Crystal record: Pb2CaTa3O9 (P4/mmm)

This crystal was derived from Sr2CaRu3O9 (P4/mmm; itself made from SrRuO3 by substitution) by replacing Ru by Ta, then replacing Sr by Pb.

Method
Structure relaxed by PBEsol in the program Quantum ESPRESSO. Relaxed separately: the machine-learned potential MACE-MPA-0.

Computing times, on virtual CPUs of a shared server
Method | k-points | One run
PBEsol (Quantum ESPRESSO) | 8×8×3 | 2.7 min on 8 CPUs
LAK (VASP) | 8×8×3 | not given
MACE-MPA-0 | n/a | under 1 s on 1 CPU
One run is the wall time to compute the 15-atom cell from scratch, at fixed geometry with those k-points, plus any analysis of its bands, orbitals and charges, which differs between methods.

The density of states is a broadened average over interpolated bands, and can be 20% or more from the value at the Fermi level itself.

Structure
data_Pb2CaTa3O9
_symmetry_space_group_name_H-M 'P4/mmm'
_symmetry_Int_Tables_number 123
_cell_length_a 4.02
_cell_length_b 4.02
_cell_length_c 12.07
_cell_angle_alpha 90
_cell_angle_beta 90
_cell_angle_gamma 90
loop_
_atom_site_label
_atom_site_fract_x
_atom_site_fract_y
_atom_site_fract_z
O1 0 0.5 0
O2 0 0 0.1693
O3 0 0.5 0.3449
O4 0 0 0.5
Ca1 0.5 0.5 0.5
Pb1 0.5 0.5 0.1629
Ta1 0 0 0
Ta2 0 0 0.3367

Properties
Formation energy (eV/atom): PBEsol gives −2.373, MACE-MPA-0 gives −2.470
Volume per atom (Å³): PBEsol gives 13.01, MACE-MPA-0 gives 13.42
Bulk modulus (GPa): MACE-MPA-0 gives 180
Density of states within 0.4 eV of E_F (states/eV per atom): PBEsol gives 0.35

It has no band gap in PBEsol, and the states at the Fermi level are mainly Ta d and Pb p.

Stability
At 0 K, MACE-MPA-0 finds it unstable, with imaginary vibration at the zone centre (down to 87i cm⁻¹).